Relaxed structures: InGaSSe

In InGaSSe, every In atom was replaced by K or Ag. Each began in the structure of InGaSSe, and the atoms and the lattice relaxed within its symmetry.

AgGaSSe (P3m1), unstable to distortion according to a learned potential, relaxed in PBE+D3(BJ) (GPAW):
{"group": "P3m1", "cell": {"a": 3.853, "c": 15.053}, "sites": [["Ag", "1b", "1/3", "2/3", 0.6667], ["Ag", "1b", "1/3", "2/3", 0.853], ["Ga", "1c", "2/3", "1/3", 0.1695], ["Ga", "1c", "2/3", "1/3", 0.3333], ["S", "1b", "1/3", "2/3", 0.3972], ["S", "1c", "2/3", "1/3", 0.895], ["Se", "1b", "1/3", "2/3", 0.0943], ["Se", "1c", "2/3", "1/3", 0.5909]]}

AgGaSSe (P3m1), held on the lattice of InGaSSe, relaxed in PBE+D3(BJ) (GPAW):
{"group": "P3m1", "cell": {"a": 3.815, "c": 16.096}, "sites": [["Ag", "1b", "1/3", "2/3", 0.6722], ["Ag", "1b", "1/3", "2/3", 0.8491], ["Ga", "1c", "2/3", "1/3", 0.1725], ["Ga", "1c", "2/3", "1/3", 0.3264], ["S", "1b", "1/3", "2/3", 0.3888], ["S", "1c", "2/3", "1/3", 0.8943], ["Se", "1b", "1/3", "2/3", 0.1], ["Se", "1c", "2/3", "1/3", 0.5968]]}
